Relaxed structures: Ta3NbO10

In Ta3NbO10, one O atom in 20 (site 3 of 6) was replaced by H, N or As. All runs used one cell of 28 atoms, in which the atoms and the lattice relaxed.

H substituting for O (site 3 of 6) in Ta3NbO10 (Amm2), 1 in 20, spin-polarized, relaxed in PBEsol:
28
Lattice="0 -0.0173 7.1116 7.1399 0 0 0 9.5264 -0.0224" pbc="T T T"
Ta 0 1.843 0.091
Ta 3.57 2.945 0.176
O 1.903 2.052 0.262
O 5.237 2.052 0.262
O 3.57 7.702 1.445
H 0 2.771 1.686
O 0 7.634 1.856
O 3.57 3.023 2.141
O 0 4.71 3.421
Ta 0 6.643 3.428
O 1.988 6.614 3.428
O 5.152 6.614 3.428
Ta 3.57 7.603 3.444
O 3.57 9.509 3.434
O 1.554 1.868 3.538
O 5.586 1.868 3.538
Nb 3.57 1.867 3.618
Ta 0 2.839 3.721
O 0 7.644 5.001
O 3.57 2.616 5.318
O 3.57 7.673 5.427
O 0 2.856 5.636
O 1.573 6.58 6.982
O 5.567 6.58 6.982
Nb 3.57 6.693 7.004
Ta 0 7.562 6.982
O 0 9.503 7.019
O 3.57 4.775 7.069

N substituting for O (site 3 of 6) in Ta3NbO10 (Amm2), 1 in 20, spin-polarized, relaxed in PBEsol:
28
Lattice="0 0.0503 7.1829 7.1677 0 0 0 9.5269 0.0668" pbc="T T T"
O 1.967 1.922 0.141
O 5.2 1.922 0.141
Ta 3.584 2.88 0.091
N 0 2.848 1.613
O 3.584 7.664 1.608
O 0 7.648 2.01
O 3.584 2.949 2.065
O 3.584 0.036 3.552
Nb 3.584 1.934 3.636
O 1.615 1.972 3.609
O 5.553 1.972 3.609
Ta 0 2.916 3.603
O 0 4.823 3.65
Ta 0 6.707 3.624
O 1.991 6.696 3.616
O 5.176 6.696 3.616
Ta 3.584 7.657 3.594
O 0 7.653 5.227
O 3.584 2.787 5.294
O 0 2.912 5.602
O 3.584 7.678 5.608
Ta 0 1.894 7.147
O 3.584 4.813 7.176
O 1.604 6.667 7.221
Nb 3.584 6.733 7.199
O 5.563 6.667 7.221
Ta 0 7.622 7.214
O 0 9.512 7.175

As substituting for O (site 3 of 6) in Ta3NbO10 (Amm2), 1 in 20, spin-polarized, relaxed in PBEsol:
28
Lattice="0 -0.1964 7.202 7.1343 0 0 0 9.3437 -0.2608" pbc="T T T"
Ta 3.567 2.823 -0.042
Ta 0 7.391 0.065
O 0 9.279 0.113
As 0 3.975 1.104
O 3.567 7.425 1.456
O 3.567 2.924 1.846
O 0 7.295 1.969
O 1.6 1.848 3.114
O 5.534 1.848 3.114
Nb 3.567 1.775 3.424
Ta 3.567 7.317 3.448
Ta 0 2.736 3.454
O 1.991 6.322 3.461
O 5.143 6.322 3.461
O 3.567 -0.097 3.647
Ta 0 6.324 3.65
O 0 4.485 4.209
O 3.567 2.54 5.059
O 0 7.364 5.138
O 0 1.971 5.256
O 3.567 7.424 5.43
O 3.567 4.489 6.921
Ta 0 1.557 7.025
O 1.615 6.314 7.006
O 5.52 6.314 7.006
Nb 3.567 6.394 6.996
O 1.957 1.656 7.125
O 5.177 1.656 7.125
